Relaxed structures: HfZr3O8

In HfZr3O8, every Hf atom was replaced by Si, Ti or Ge. Each began in the structure of HfZr3O8, and the atoms and the lattice relaxed within its symmetry.

SiZr3O8 (P-4m2), unstable to distortion according to a learned potential, relaxed in PBE (Quantum ESPRESSO):
{"group": "P-4m2", "cell": {"a": 3.505, "c": 10.788}, "sites": [["O", "2g", 0, 0.5, 0.1597], ["O", "2g", 0, 0.5, 0.4283], ["O", "2g", 0, 0.5, 0.6562], ["O", "2g", 0, 0.5, 0.9059], ["Si", "1c", 0.5, 0.5, 0.5], ["Zr", "1b", 0.5, 0.5, 0], ["Zr", "2e", 0, 0, 0.2531]]}

TiZr3O8 (P-4m2), unstable to distortion according to a learned potential, relaxed in PBE (Quantum ESPRESSO):
{"group": "P-4m2", "cell": {"a": 3.57, "c": 10.554}, "sites": [["O", "2g", 0, 0.5, 0.158], ["O", "2g", 0, 0.5, 0.4166], ["O", "2g", 0, 0.5, 0.6521], ["O", "2g", 0, 0.5, 0.904], ["Ti", "1c", 0.5, 0.5, 0.5], ["Zr", "1b", 0.5, 0.5, 0], ["Zr", "2e", 0, 0, 0.2539]]}

GeZr3O8 (P-4m2), held on the lattice of HfZr3O8, relaxed in PBE (Quantum ESPRESSO):
{"group": "P-4m2", "cell": {"a": 3.614, "c": 10.546}, "sites": [["Ge", "1c", 0.5, 0.5, 0.5], ["O", "2g", 0, 0.5, 0.1582], ["O", "2g", 0, 0.5, 0.4166], ["O", "2g", 0, 0.5, 0.6583], ["O", "2g", 0, 0.5, 0.9067], ["Zr", "1b", 0.5, 0.5, 0], ["Zr", "2e", 0, 0, 0.251]]}
